Crystal record: Cd3HgSeTe3 (Pm)

Cd3HgSeTe3 was built from Cd4SeTe3 (Amm2; itself made from CdTe by substitution) by replacing 25% of the Cd by Hg in an ordered pattern.

How was it computed?
Our DFT code relaxed the cell in r2SCAN, with our DFT code's soft PAW datasets, plane waves to 500 eV, Gaussian smearing of 0.02 eV. That geometry also served for the hybrid HSE06 (PySCF). A copy was also relaxed with PBEsol (our DFT code).

Computing times, on virtual CPUs of a shared AMD EPYC server
Method | k-points | One run
r2SCAN (our DFT code) | 6×4×4 | 1.8 min on 1 CPU
PBEsol (our DFT code) | 6×4×4 | 1.7 min on 1 CPU
v2-sregTM (VASP) | 6×4×4 | not given
r2SCAN+D3(BJ) (our DFT code) | 6×4×4 | 83 s on 1 CPU
N12-SX (VASP) | 4×2×2 | not given
HSE06 (PySCF) | 3×2×2 | not given
One run is the wall time to compute the 8-atom cell from scratch, at fixed geometry with those k-points, plus any analysis of its bands, orbitals and charges, which differs between methods. Semilocal runs correct the energies, forces and stresses of N12-SX (VASP) for a coarse k-mesh, and a single run's time leaves them out.

Spin-orbit coupling is left out of the properties listed below, though the crystal holds Hg and Te.

What does the calculation predict?
Property | Method and value
Band gap (eV) | r2SCAN gives 0.38, HSE06 gives 0.56, PBEsol gives 0.00
Formation energy (eV/atom) | r2SCAN gives −0.500, PBEsol gives −0.348
Volume per atom (Å³) | r2SCAN gives 33.68, PBEsol gives 32.72
Bulk modulus (GPa) | PBEsol gives 43
Harmonic-mean electron mass (m_e) | r2SCAN gives 0.046
Harmonic-mean hole mass (m_e) | r2SCAN gives 0.12

In r2SCAN the gap is direct; the valence edge is mainly Te p; the conduction edge is mainly Cd s and Hg s.

What is known of its stability?
At 0 K, r2SCAN finds no imaginary vibration at the zone centre. Its r2SCAN energy of mixing from Cd4SeTe3 and Hg4SeTe3 in the Amm2 structure is +3 meV/atom.

Where are the atoms?
The crystal is monoclinic (Pm). Its primitive cell in fractional coordinates:
a, b, c = 4.573, 7.906, 7.903 Å; α, β, γ = 70.59°, 90°, 90°
Se 0 0.3765 0.3758
Hg 0 0.4968 0.0091
Cd 0.5 0.4896 0.49
Cd 0.5 0.9977 0.005
Cd 0 0.0169 0.4929
Te 0.5 0.8719 0.3803
Te 0 0.8765 0.8738
Te 0.5 0.3741 0.8732

Hg has 1 Se at 2.73 and 3 Te at 2.83 Å.